Computed properties of Ga2Al2SbP3 (P3m1)

Ga2Al2SbP3 was built from GaAlAs2 (P3m1; itself made from AlAs by substitution) by replacing As by P, then replacing 25% of the P by Sb in an ordered pattern. Its cell repeats the parent's along one axis only, so it is a superlattice, whose gap and energy can be far from those of a well-mixed alloy.

We optimised the atoms and lattice with plane-wave PBEsol in VASP, keeping the symmetry. We then ran LAK (VASP) on the result. For comparison we relaxed it with the machine-learned potential PET-OMAD-S.

Computing times, on virtual CPUs of a shared server
Method | k-points | One run
PBEsol (VASP) | 11×11×3 | 2.4 min on 1 CPU
LAK (VASP) | 11×11×3 | 11 min on 1 CPU
PET-OMAD-S | n/a | under 1 s on 1 CPU
One run is the wall time to compute the 8-atom cell from scratch, at fixed geometry with those k-points, plus any analysis of its bands, orbitals and charges, which differs between methods.

The formation energy's elemental references include orthorhombic P.

The crystal is trigonal (P3m1). Its primitive cell in POSCAR format:
Ga2Al2SbP3
1.0
3.9578 0 0
-1.9789 3.4276 0
0 0 13.1339
Al Ga Sb P
2 2 1 3
Direct
0.6667 0.3333 0.2702
0.6667 0.3333 0.7446
0.3333 0.6667 0.9822
0.3333 0.6667 0.5076
0.3333 0.6667 0.1827
0.3333 0.6667 0.6883
0.6667 0.3333 0.4504
0.6667 0.3333 0.926

Method | Band gap (eV) | Formation energy (eV/atom) | Volume per atom (Å³) | Bulk modulus (GPa)
PBEsol | 0.00 | −0.307 | 22.27 | n/a
PET-OMAD-S | n/a | −0.322 | 22.19 | 69
LAK | 0.24 | n/a | n/a | n/a

It has no band gap in PBEsol.

At 0 K, PET-OMAD-S finds no imaginary vibration in a supercell of 32 atoms.